Cubic Sc6Sn2O from first principles

The starting structure is a calculated one from the Alexandria database (agm005776565).

Method
r2SCAN: meta-GGA DFT (our DFT code), gave the structure
HSE06: hybrid DFT (our DFT code), relaxed for itself
PBEsol: plane-wave DFT (our DFT code), relaxed for itself

Computing times, on virtual CPUs of a shared AMD EPYC server
Method | k-points | One run
r2SCAN (our DFT code) | 6×6×6 | 22 s on 1 CPU
PBEsol (our DFT code) | 6×6×6 | 12 s on 1 CPU
mBEEF (VASP) | 6×6×6 | not given
LAK (VASP) | 6×6×6 | not given
HSE06 (our DFT code) | 6×6×6 | 38 s on 6 CPUs
HSE12 (our DFT code) | 6×6×6 | 37 s on 6 CPUs
One run is the wall time to compute the 9-atom cell from scratch, at fixed geometry with those k-points, plus any analysis of its bands, orbitals and charges, which differs between methods.

The resistivity is only the part that phonons cause in a perfect, ordered crystal, by the Boltzmann equation with harmonic phonons and no thermal expansion. In tests, half of 74 compounds measured 1.1 to 2 times r2SCAN's value, or 1.2 to 2.1 times PBEsol's, in part from their defects. A quarter measured more, carbides often several times as much, and a few about a third less than was computed. Oxides are less sure: in IrO₂, both functionals give only about a quarter of a clean crystal's value. With a mean free path under about 3 nm a real metal's resistivity begins to saturate. That is left out, and may be why PBEsol puts titanium's and vanadium's about 25% high. Vanadium's is 60% high in r2SCAN, which makes its coupling too strong. HSE06 tends to make a metal's bands too wide and its moments too large, so a GGA is often nearer to measurement.

Structure
{"space_group": "Fm-3m (No. 225)", "abc_angstrom": [8.948, 8.948, 8.948], "angles": [90, 90, 90], "sites": [["O", "4a", 0, 0, 0], ["Sc", "24e", 0, 0, 0.2482], ["Sn", "8c", 0.25, 0.25, 0.25]]}

Properties
Property | r2SCAN | HSE06 | PBEsol
Formation energy (eV/atom) | −1.118 | −1.046 | −1.116
Volume per atom (Å³) | 19.90 | 19.90 | 19.29
Resistivity from phonons at 300 K (mean over directions), in μΩ cm | n/a | n/a | 85.3
Bulk modulus (GPa) | n/a | n/a | 88

It has no band gap in r2SCAN, and the states at the Fermi level are mainly Sc d. It has none in HSE06 or HSE12 either.

Stability
At 0 K, r2SCAN finds no imaginary vibration in a supercell of 72 atoms, though the hybrid HSE12 in our DFT code finds it unstable against strain.